Crystal record: Dy3LaCo2Al6 (P63/mmc)

The starting structure is that of La2RhSi3 (P63/mmc), with the La on one of its sites replaced by Dy, Rh replaced by Co, and Si replaced by Al.

VASP relaxed the atoms and the lattice in PBE, with PBE PAW potentials (Al, Co, La, Dy_3), a 520 eV cutoff, Gaussian smearing of 0.1 eV and 4×4×4 k-points along the computed cell's own vectors. The spins are collinear and spin–orbit coupling is left out, so no moment has an orbital part. An atom's moment is the part within a sphere round it, so the atoms' moments needn't add up to the cell's. In a test, a search of spin orders like the one below ended with antiparallel spins for three in four known antiferromagnets, and with parallel ones for seven in eight ferromagnets.

Computing times, on virtual CPUs of a shared Intel Xeon server
Method | k-points | Work | Runs | Total CPU time
PBE (VASP) | 4×4×4 | 1 cell of 24 atoms, relaxed | 5 | 3.5 h
A total includes any relaxation, mostly from another method's geometry, and further runs for band edges, spin states, other properties or references, whose cells and meshes can differ.

The atoms moved far, or the cell changed much in shape, as it relaxed. So its bonds may not be those of the starting structure. The 4f electrons of Dy are frozen in the core, as in Dy³⁺, so no computed moment includes theirs. By Hund's rules the free ion has 10 μB, from spin and orbit together, and a crystal's field can lower that. The PBE formation energy is against the pure elements, each relaxed by the same method, and has no fitted corrections. In a test on known compounds, such values lay typically 0.05 eV per atom from measured enthalpies, and over 0.18 in one case of ten. It doesn't show whether the crystal is stable against other compounds.

The crystal is hexagonal (P63/mmc). Its 24-atom cell in JSON:
{"lattice_angstrom": [[8.9855, 0.0, 0.0], [-4.4927, 7.7816, 0.0], [0.0, 0.0, 7.1401]], "species": ["Al", "Al", "Al", "Al", "Al", "Al", "Al", "Al", "Al", "Al", "Al", "Al", "Co", "Co", "Co", "Co", "La", "La", "Dy", "Dy", "Dy", "Dy", "Dy", "Dy"], "fractional": [[0.8217, 0.6435, 0.0489], [0.3565, 0.1783, 0.0489], [0.8217, 0.1783, 0.0489], [0.1783, 0.3565, 0.9511], [0.6435, 0.8217, 0.9511], [0.1783, 0.8217, 0.9511], [0.1783, 0.3565, 0.5489], [0.6435, 0.8217, 0.5489], [0.1783, 0.8217, 0.5489], [0.8217, 0.6435, 0.4511], [0.3565, 0.1783, 0.4511], [0.8217, 0.1783, 0.4511], [0.6667, 0.3333, 0.0135], [0.3333, 0.6667, 0.9865], [0.3333, 0.6667, 0.5135], [0.6667, 0.3333, 0.4865], [0.0, 0.0, 0.75], [0.0, 0.0, 0.25], [0.5282, 0.0564, 0.75], [0.9436, 0.4718, 0.75], [0.5282, 0.4718, 0.75], [0.4718, 0.9436, 0.25], [0.0564, 0.5282, 0.25], [0.4718, 0.5282, 0.25]]}

Spin moments in μB, without the 4f electrons of Dy, in the same order of atoms:
PBE: 0.00 0.00 0.00 0.00 0.00 0.00 0.00 0.00 0.00 0.00 0.00 0.00 0.29 0.29 0.29 0.29 −0.02 −0.02 −0.04 −0.04 −0.04 −0.04 −0.04 −0.04

Net spin moment of the 24-atom cell, without the 4f electrons of Dy: PBE gives 0.57 μB
Formation energy: PBE gives −0.408 eV/atom
Volume: PBE gives 20.80 Å³ per atom

In PBE the state given has parallel spins, and no gap or one of under 0.1 eV. Its spins started with sizes of 2.5 μB on Co. The crystal was first relaxed from a start with parallel spins, and two other patterns of signs were then tried at that geometry. The first state is the one given. The nearest other had antiparallel spins that cancel, and lay within 1 meV per atom of Co of it, above or below. So small a difference leaves the true order open. The relaxation kept the symmetry of the atoms and their starting spins. Any distortions of under 0.02 Å were then averaged out.